Zr4Co3NiSi4 (Pm)

This crystal was modelled from ZrCoSi (Pnma) by replacing 25% of the Co by Ni in an ordered pattern.

We optimised the atoms and lattice with plane-wave r2SCAN in VASP, keeping the symmetry. For comparison we relaxed it with PBEsol (VASP) and the machine-learned potential PET-OMat-S.

Computing times, on virtual CPUs of a shared AMD EPYC server
Method | k-points | One run
r2SCAN (VASP) | 5×8×5 | not given
r2SCAN (GPAW) | 5×8×5 | 11 min on 8 CPUs
PBEsol (VASP) | 5×8×5 | not given
MS-PBEl (VASP) | 5×8×5 | not given
PET-OMat-S | n/a | under 1 s on 1 CPU
One run is the wall time to compute the 12-atom cell from scratch, at fixed geometry with those k-points, plus any analysis of its bands, orbitals and charges, which differs between methods.

The properties listed below are for a state with no moment on Co or Ni. The density of states is a broadened average over interpolated bands, and can be 20% or more from the value at the Fermi level itself.

The crystal is monoclinic (Pm). Its primitive cell in extended XYZ format, in Å:
12
Lattice="6.4636 0 -0.0094 0 3.8224 0 -0.0102 0 7.1307" pbc="T T T"
Si 5.038 0.956 2.847
Si 1.392 2.867 4.305
Si 4.649 2.867 6.345
Si 1.813 0.956 0.737
Ni 4.166 0.956 0.469
Co 2.325 2.867 6.654
Co 5.553 2.867 4.03
Co 0.91 0.956 3.078
Zr 3.255 0.956 4.935
Zr 3.154 2.867 2.206
Zr 6.415 2.867 1.376
Zr 0.049 0.956 5.745

Formation energy (eV/atom): r2SCAN gives −0.850, PBEsol gives −0.945, PET-OMat-S gives −0.873
Volume per atom (Å³): r2SCAN gives 14.68, PBEsol gives 14.44, PET-OMat-S gives 14.88
Bulk modulus (GPa): PET-OMat-S gives 157
Density of states within 0.4 eV of E_F (states/eV per atom): r2SCAN gives 0.65, PBEsol gives 0.71

It has no band gap in r2SCAN, and the states at the Fermi level are mainly Co d and Zr d.

At 0 K, PET-OMat-S finds no imaginary vibration in a supercell of 48 atoms. Its r2SCAN energy of mixing from ZrCoSi and ZrNiSi in the Pnma structure is +6 meV/atom.